Relaxed structures: CuInSnS4

In CuInSnS4, every S atom was replaced by O, Se or Te. Each began in the structure of CuInSnS4, and the atoms and the lattice relaxed within its symmetry.

CuInSnS4 (Imma), relaxed in r2SCAN (VASP):
{"group": "Imma", "cell": {"a": 7.426, "b": 7.462, "c": 10.512}, "sites": [["Cu", "4e", 0, 0.25, 0.3665], ["In", "4d", 0.25, 0.25, 0.75], ["S", "8h", 0, 0.0054, 0.7566], ["S", "8i", 0.2445, 0.25, 0.0013], ["Sn", "4a", 0, 0, 0]]}

CuInSnS4 (Imma), relaxed in PBEsol (GPAW):
{"group": "Imma", "cell": {"a": 7.376, "b": 7.419, "c": 10.447}, "sites": [["Cu", "4e", 0, 0.25, 0.367], ["In", "4d", 0.25, 0.25, 0.75], ["S", "8h", 0, 0.0049, 0.7556], ["S", "8i", 0.2463, 0.25, 0.0015], ["Sn", "4a", 0, 0, 0]]}

CuInSnO4 (Imma), unstable to distortion according to a learned potential, relaxed in r2SCAN (VASP):
{"group": "Imma", "cell": {"a": 6.327, "b": 6.388, "c": 9.031}, "sites": [["Cu", "4e", 0, 0.25, 0.3807], ["In", "4a", 0, 0, 0], ["O", "8h", 0, 0.0288, 0.7551], ["O", "8i", 0.2331, 0.25, 0.9805], ["Sn", "4d", 0.25, 0.25, 0.75]]}

CuInSnO4 (Imma), unstable to distortion according to a learned potential, relaxed in PBEsol (GPAW):
{"group": "Imma", "cell": {"a": 6.315, "b": 6.353, "c": 8.992}, "sites": [["Cu", "4e", 0, 0.25, 0.38], ["In", "4a", 0, 0, 0], ["O", "8h", 0, 0.0261, 0.7543], ["O", "8i", 0.2346, 0.25, 0.9819], ["Sn", "4d", 0.25, 0.25, 0.75]]}

CuInSnSe4 (Imma), relaxed in PBEsol (GPAW):
{"group": "Imma", "cell": {"a": 7.756, "b": 7.797, "c": 10.987}, "sites": [["Cu", "4e", 0, 0.25, 0.3669], ["In", "4d", 0.25, 0.25, 0.75], ["Se", "8h", 0, 0.0057, 0.7545], ["Se", "8i", 0.2479, 0.25, 0.0009], ["Sn", "4a", 0, 0, 0]]}

CuInSnTe4 (Imma), relaxed in PBEsol (GPAW):
{"group": "Imma", "cell": {"a": 8.303, "b": 8.323, "c": 11.896}, "sites": [["Cu", "4e", 0, 0.25, 0.3802], ["In", "4a", 0, 0, 0], ["Sn", "4d", 0.25, 0.25, 0.75], ["Te", "8h", 0, 0.0051, 0.2497], ["Te", "8i", 0.2476, 0.25, 0.9975]]}

CuInSnSe4 (Imma), held on the lattice of CuInSnS4, relaxed in r2SCAN (VASP):
{"group": "Imma", "cell": {"a": 7.426, "b": 7.462, "c": 10.512}, "sites": [["Cu", "4e", 0, 0.25, 0.3678], ["In", "4d", 0.25, 0.25, 0.75], ["Se", "8h", 0, 0.0025, 0.7527], ["Se", "8i", 0.2491, 0.25, 0.4978], ["Sn", "4a", 0, 0, 0]]}

CuInSnSe4 (Imma), held on the lattice of CuInSnS4, relaxed in PBEsol (GPAW):
{"group": "Imma", "cell": {"a": 7.376, "b": 7.419, "c": 10.447}, "sites": [["Cu", "4e", 0, 0.25, 0.3674], ["In", "4d", 0.25, 0.25, 0.75], ["Se", "8h", 0, 0.0028, 0.7523], ["Se", "8i", 0.2481, 0.25, 0.4979], ["Sn", "4a", 0, 0, 0]]}
